Relaxed structures: Na2TlInS4

One point defect at a time was put into Na2TlInS4: Na vacancy (site 2 of 2); Tl vacancy. The perfect cell has 32 atoms. Its lattice was held, and the atoms relaxed.

Na2TlInS4 (P2/m), relaxed in r2SCAN:
{"group": "P2/m", "cell": {"a": 6.712, "b": 3.869, "c": 7.023, "beta": 108.6}, "sites": [["In", "1g", 0.5, 0, 0.5], ["Na", "1a", 0, 0, 0], ["Na", "1e", 0.5, 0.5, 0], ["S", "2m", 0.2488, 0, 0.7247], ["S", "2n", 0.2661, 0.5, 0.2771], ["Tl", "1f", 0, 0.5, 0.5]]}

Na2TlInS4 (P2/m), relaxed in PBEsol:
{"group": "P2/m", "cell": {"a": 6.67, "b": 3.847, "c": 7.011, "beta": 108.52}, "sites": [["In", "1g", 0.5, 0, 0.5], ["Na", "1a", 0, 0, 0], ["Na", "1e", 0.5, 0.5, 0], ["S", "2m", 0.2485, 0, 0.7238], ["S", "2n", 0.2662, 0.5, 0.2777], ["Tl", "1f", 0, 0.5, 0.5]]}

A neutral Na vacancy (site 2 of 2) in Na2TlInS4 (P2/m), 32-atom cell, spin-polarized, relaxed in r2SCAN:
{"group": "C2/m", "cell": {"a": 13.425, "b": 15.477, "c": 8.019, "beta": 123.9}, "sites": [["In", "8j", 0.2479, 0.3745, 0.4957], ["Na", "2b", 0, 0.5, 0], ["Na", "4g", 0, 0.245, 0], ["Na", "8j", 0.2456, 0.1234, 0.9989], ["S", "4i", 0.2357, 0.5, 0.7122], ["S", "4i", 0.2471, 0, 0.7263], ["S", "8j", 0.01, 0.3721, 0.2712], ["S", "8j", 0.0146, 0.1242, 0.2798], ["S", "8j", 0.2458, 0.2506, 0.7247], ["Tl", "2c", 0, 0, 0.5], ["Tl", "2d", 0, 0.5, 0.5], ["Tl", "4h", 0, 0.2474, 0.5]]}

A neutral Na vacancy (site 2 of 2) in Na2TlInS4 (P2/m), 32-atom cell, spin-polarized, relaxed in PBEsol:
{"group": "C2/m", "cell": {"a": 13.339, "b": 15.387, "c": 7.996, "beta": 123.75}, "sites": [["In", "8j", 0.2477, 0.3746, 0.4959], ["Na", "2b", 0, 0.5, 0], ["Na", "4g", 0, 0.245, 0], ["Na", "8j", 0.2456, 0.1234, 0.9989], ["S", "4i", 0.2352, 0.5, 0.7118], ["S", "4i", 0.2468, 0, 0.7257], ["S", "8j", 0.0105, 0.3716, 0.2716], ["S", "8j", 0.015, 0.1239, 0.2805], ["S", "8j", 0.2453, 0.2504, 0.7241], ["Tl", "2c", 0, 0, 0.5], ["Tl", "2d", 0, 0.5, 0.5], ["Tl", "4h", 0, 0.2472, 0.5]]}

A neutral Tl vacancy in Na2TlInS4 (P2/m), 32-atom cell, spin-polarized, relaxed in r2SCAN:
{"group": "C2/m", "cell": {"a": 13.425, "b": 15.477, "c": 8.019, "beta": 123.9}, "sites": [["In", "8j", 0.2495, 0.3765, 0.5017], ["Na", "2a", 0, 0, 0], ["Na", "2b", 0, 0.5, 0], ["Na", "4g", 0, 0.2483, 0], ["Na", "8j", 0.2454, 0.3773, 0.9916], ["S", "4i", 0.2431, 0, 0.7247], ["S", "4i", 0.2492, 0, 0.2757], ["S", "8j", 0.012, 0.1261, 0.2769], ["S", "8j", 0.016, 0.3736, 0.2735], ["S", "8j", 0.2438, 0.2491, 0.7226], ["Tl", "2c", 0, 0, 0.5], ["Tl", "4h", 0, 0.2555, 0.5]]}

A neutral Tl vacancy in Na2TlInS4 (P2/m), 32-atom cell, spin-polarized, relaxed in PBEsol:
{"group": "C2/m", "cell": {"a": 13.339, "b": 15.387, "c": 7.996, "beta": 123.75}, "sites": [["In", "8j", 0.2493, 0.3767, 0.5027], ["Na", "2a", 0, 0, 0], ["Na", "2b", 0, 0.5, 0], ["Na", "4g", 0, 0.2487, 0], ["Na", "8j", 0.2447, 0.3774, 0.9904], ["S", "4i", 0.2431, 0, 0.7241], ["S", "4i", 0.2477, 0, 0.2743], ["S", "8j", 0.0121, 0.1262, 0.2789], ["S", "8j", 0.0167, 0.3728, 0.2737], ["S", "8j", 0.2432, 0.2488, 0.7217], ["Tl", "2c", 0, 0, 0.5], ["Tl", "4h", 0, 0.2561, 0.5]]}
